Relaxed structures: Ir7Ni

In Ir7Ni, one Ir atom in 28 (next to 12 Ir) was replaced by Mn or Ru. All runs used one cell of 32 atoms, in which the atoms and the lattice relaxed.

Ir7Ni (Fm-3m), spin-polarized, relaxed in r2SCAN:
{"group": "Fm-3m", "cell": {"a": 7.634}, "sites": [["Ir", "4b", 0, 0, 0.5], ["Ir", "24d", 0, 0.25, 0.25], ["Ni", "4a", 0, 0, 0]]}

Ir7Ni (Fm-3m), spin-polarized, relaxed in HSE06:
{"group": "Fm-3m", "cell": {"a": 7.603}, "sites": [["Ir", "4b", 0, 0, 0.5], ["Ir", "24d", 0, 0.25, 0.25], ["Ni", "4a", 0, 0, 0]]}

Ir7Ni (Fm-3m), spin-polarized, relaxed in HSE12s (doubtful: the run may have ended in a false, metastable or unconverged electronic or spin state):
{"group": "Fm-3m", "cell": {"a": 7.588}, "sites": [["Ir", "4b", 0, 0, 0.5], ["Ir", "24d", 0, 0.25, 0.25], ["Ni", "4a", 0, 0, 0]]}

Mn substituting for Ir (next to 12 Ir) in Ir7Ni (Fm-3m), 1 in 28, spin-polarized, relaxed in r2SCAN:
{"group": "Pm-3m", "cell": {"a": 7.628}, "sites": [["Ir", "3d", 0, 0, 0.5], ["Ir", "12i", 0, 0.2504, 0.2504], ["Ir", "12j", 0.2497, 0.2497, 0.5], ["Mn", "1b", 0.5, 0.5, 0.5], ["Ni", "1a", 0, 0, 0], ["Ni", "3c", 0, 0.5, 0.5]]}

Mn substituting for Ir (next to 12 Ir) in Ir7Ni (Fm-3m), 1 in 28, spin-polarized, relaxed in PBEsol:
{"group": "Pm-3m", "cell": {"a": 7.583}, "sites": [["Ir", "3d", 0, 0, 0.5], ["Ir", "12i", 0, 0.2504, 0.2504], ["Ir", "12j", 0.252, 0.252, 0.5], ["Mn", "1b", 0.5, 0.5, 0.5], ["Ni", "1a", 0, 0, 0], ["Ni", "3c", 0, 0.5, 0.5]]}

Mn substituting for Ir (next to 12 Ir) in Ir7Ni (Fm-3m), 1 in 28, spin-polarized, relaxed in HSE06:
{"group": "Pm-3m", "cell": {"a": 7.606}, "sites": [["Ir", "3d", 0, 0, 0.5], ["Ir", "12i", 0, 0.2508, 0.2508], ["Ir", "12j", 0.2479, 0.2479, 0.5], ["Mn", "1b", 0.5, 0.5, 0.5], ["Ni", "1a", 0, 0, 0], ["Ni", "3c", 0, 0.5, 0.5]]}

Mn substituting for Ir (next to 12 Ir) in Ir7Ni (Fm-3m), 1 in 28, spin-polarized, relaxed in HSE12s (doubtful: the run may have ended in a false, metastable or unconverged electronic or spin state):
{"group": "Pm-3m", "cell": {"a": 7.61}, "sites": [["Ir", "3d", 0, 0, 0.5], ["Ir", "12i", 0, 0.2495, 0.2495], ["Ir", "12j", 0.2469, 0.2469, 0.5], ["Mn", "1b", 0.5, 0.5, 0.5], ["Ni", "1a", 0, 0, 0], ["Ni", "3c", 0, 0.5, 0.5]]}

Ru substituting for Ir (next to 12 Ir) in Ir7Ni (Fm-3m), 1 in 28, spin-polarized, relaxed in r2SCAN:
{"group": "Pm-3m", "cell": {"a": 7.63}, "sites": [["Ir", "3d", 0, 0, 0.5], ["Ir", "12i", 0, 0.2502, 0.2502], ["Ir", "12j", 0.2507, 0.2507, 0.5], ["Ni", "1a", 0, 0, 0], ["Ni", "3c", 0, 0.5, 0.5], ["Ru", "1b", 0.5, 0.5, 0.5]]}

Ru substituting for Ir (next to 12 Ir) in Ir7Ni (Fm-3m), 1 in 28, spin-polarized, relaxed in PBEsol:
{"group": "Pm-3m", "cell": {"a": 7.597}, "sites": [["Ir", "3d", 0, 0, 0.5], ["Ir", "12i", 0, 0.2502, 0.2502], ["Ir", "12j", 0.2508, 0.2508, 0.5], ["Ni", "1a", 0, 0, 0], ["Ni", "3c", 0, 0.5, 0.5], ["Ru", "1b", 0.5, 0.5, 0.5]]}

Ru substituting for Ir (next to 12 Ir) in Ir7Ni (Fm-3m), 1 in 28, spin-polarized, relaxed in HSE06:
{"group": "Pm-3m", "cell": {"a": 7.598}, "sites": [["Ir", "3d", 0, 0, 0.5], ["Ir", "12i", 0, 0.2503, 0.2503], ["Ir", "12j", 0.2508, 0.2508, 0.5], ["Ni", "1a", 0, 0, 0], ["Ni", "3c", 0, 0.5, 0.5], ["Ru", "1b", 0.5, 0.5, 0.5]]}

Ru substituting for Ir (next to 12 Ir) in Ir7Ni (Fm-3m), 1 in 28, spin-polarized, relaxed in HSE12s (doubtful: the run may have ended in a false, metastable or unconverged electronic or spin state):
{"group": "Pm-3m", "cell": {"a": 7.586}, "sites": [["Ir", "3d", 0, 0, 0.5], ["Ir", "12i", 0, 0.2493, 0.2493], ["Ir", "12j", 0.2505, 0.2505, 0.5], ["Ni", "1a", 0, 0, 0], ["Ni", "3c", 0, 0.5, 0.5], ["Ru", "1b", 0.5, 0.5, 0.5]]}
